Crystal record: K5HBr4 (I4/mmm)

The starting structure is a calculated one from the Alexandria database (agm003652317).

Method
We optimised the atoms and lattice with plane-wave r2SCAN in VASP, keeping the symmetry. We then ran the hybrid HSE06 (VASP) on the result. For comparison we relaxed it with PBEsol (VASP) and the machine-learned potential PET-OMat-S+D3(BJ).

Computing times, on virtual CPUs of a shared Intel Xeon server
Method | k-points | One run
r2SCAN (VASP) | 5×5×5 | 6.3 min on 1 CPU
PBEsol (VASP) | 5×5×5 | 3.4 min on 1 CPU
HSE06 (VASP) | 3×3×3 | 96 s on 16 CPUs
PET-OMat-S+D3(BJ) | n/a | under 1 s on 1 CPU
One run is the wall time to compute the 10-atom cell from scratch, at fixed geometry with those k-points, plus any analysis of its bands, orbitals and charges, which differs between methods.

The formation energy's elemental references include the Br2 molecule.

Structure
{"space_group": "I4/mmm (No. 139)", "abc_angstrom": [4.617, 4.617, 32.239], "angles": [90, 90, 90], "sites": [["H", "2b", 0, 0, 0.5], ["K", "2a", 0, 0, 0], ["K", "4e", 0, 0, 0.1998], ["K", "4e", 0, 0, 0.4073], ["Br", "4e", 0, 0, 0.0983], ["Br", "4e", 0, 0, 0.3025]]}

Properties
Band gap (eV): r2SCAN gives 3.70, HSE06 gives 4.17, PBEsol gives 3.07
Formation energy (eV/atom): r2SCAN gives −1.696, PBEsol gives −1.499, PET-OMat-S+D3(BJ) gives −1.631
Volume per atom (Å³): r2SCAN gives 34.36, PBEsol gives 33.51, PET-OMat-S+D3(BJ) gives 33.68
Bulk modulus (GPa): PBEsol gives 15, PET-OMat-S+D3(BJ) gives 14
Harmonic-mean electron mass (m_e): r2SCAN gives 0.441, PBEsol gives 0.422
Long-wavelength refractive index: PBEsol gives 1.63

In r2SCAN the gap is indirect; the valence edge is mainly H s.

Stability
At 0 K, PBEsol finds it unstable, with imaginary vibration at the zone centre (down to 49i cm⁻¹).